Relaxed structures: In5Al2As7

One point defect at a time was put into In5Al2As7: As vacancy (site 1 of 7); As vacancy (site 2 of 7). The perfect cell has 42 atoms. Its lattice was held, and the atoms relaxed.

In5Al2As7 (Cm), relaxed in PBE (VASP):
{"group": "Cm", "cell": {"a": 7.42, "b": 4.284, "c": 24.627, "beta": 95.76}, "sites": [["Al", "2a", 0.1092, 0, 0.3273], ["Al", "2a", 0.3196, 0.5, 0.4587], ["As", "2a", 0.0006, 0, 0.0018], ["As", "2a", 0.0689, 0.5, 0.7069], ["As", "2a", 0.143, 0, 0.4289], ["As", "2a", 0.2164, 0.5, 0.1493], ["As", "2a", 0.2847, 0, 0.8543], ["As", "2a", 0.3532, 0.5, 0.5597], ["As", "2a", 0.4326, 0, 0.2977], ["In", "2a", 0.0327, 0.5, 0.598], ["In", "2a", 0.1802, 0.5, 0.0406], ["In", "2a", 0.2485, 0, 0.7454], ["In", "2a", 0.3961, 0, 0.1882], ["In", "2a", 0.4643, 0.5, 0.893]]}

A neutral As vacancy (site 1 of 7) in In5Al2As7 (Cm), 42-atom cell, relaxed in PBE (VASP):
41
Lattice="0 7.4198 0 6.4258 3.7099 0 -2.1419 -1.2366 -24.5026" pbc="T T T"
In -0.011 2.482 -22.06
In 2.144 6.17 -22.06
In 4.264 2.462 -21.703
As 0.037 0.021 -21.032
As 2.085 3.732 -20.995
As 4.274 7.359 -20.995
In -0.003 -0.002 -18.328
In 2.138 3.708 -18.301
In 4.28 7.417 -18.301
As 2.135 1.233 -17.361
As 4.284 4.94 -17.361
As -0.006 4.95 -17.361
In 2.132 1.231 -14.674
In -0.006 4.944 -14.672
In 4.278 4.942 -14.672
As -0.007 2.469 -13.724
As 4.274 2.468 -13.726
As 2.135 6.179 -13.724
Al -0.009 2.468 -11.234
Al 4.274 2.467 -11.235
Al 2.133 6.178 -11.234
As -0.011 -0.006 -10.491
As 2.132 3.707 -10.498
As 4.276 7.413 -10.498
Al -0.013 -0.008 -7.98
Al 2.131 3.705 -7.991
Al 4.275 7.413 -7.991
As 2.138 1.235 -7.271
As -0.012 4.932 -7.247
As 4.266 4.943 -7.247
In 2.124 1.226 -4.573
In 4.292 4.916 -4.535
In -0.022 4.968 -4.535
As -0.001 2.457 -3.595
As 4.269 2.464 -3.551
As 2.127 6.19 -3.595
In 0.128 2.077 -0.9
In 1.863 6.493 -0.9
In 4.647 2.683 -0.841
As 2.158 3.8 -0.193
As 4.37 7.389 -0.193

A neutral As vacancy (site 2 of 7) in In5Al2As7 (Cm), 42-atom cell, spin-polarized, relaxed in PBE (VASP):
41
Lattice="0 7.4198 0 6.4258 3.7099 0 -2.1419 -1.2366 -24.5026" pbc="T T T"
In 0.001 2.471 -21.912
In 4.282 2.475 -21.912
In 2.146 6.185 -21.912
As 2.14 3.712 -20.967
As 0.001 7.417 -20.967
As 4.288 7.422 -20.966
In 0 0.001 -18.275
In 2.143 3.71 -18.275
In 4.283 7.42 -18.275
As 0 4.947 -17.332
As 4.283 4.947 -17.33
As 2.142 8.656 -17.33
In 0.003 4.948 -14.648
In 4.282 4.949 -14.647
In 2.143 8.654 -14.647
As 0.001 2.473 -13.705
As 4.284 2.474 -13.705
As 2.142 6.183 -13.688
Al -0.001 2.473 -11.219
Al 4.283 2.473 -11.219
Al 2.141 6.182 -11.198
As -0.011 0.005 -10.475
As 2.141 3.697 -10.475
As 4.292 7.425 -10.478
Al 2.141 3.716 -7.969
Al 0.004 7.416 -7.969
Al 4.275 7.415 -7.974
As 0.017 4.957 -7.241
As 4.261 4.959 -7.238
As 2.141 8.631 -7.238
In 0.315 5.128 -4.519
In 3.949 5.161 -4.517
In 2.16 8.259 -4.517
As 0.011 2.461 -3.801
As 4.278 2.489 -3.801
In 0.002 2.473 -1.164
In 4.284 2.475 -1.164
In 2.143 6.184 -0.768
As 2.142 3.651 -0.109
As 6.375 3.74 -0.109
As 4.337 7.451 -0.11
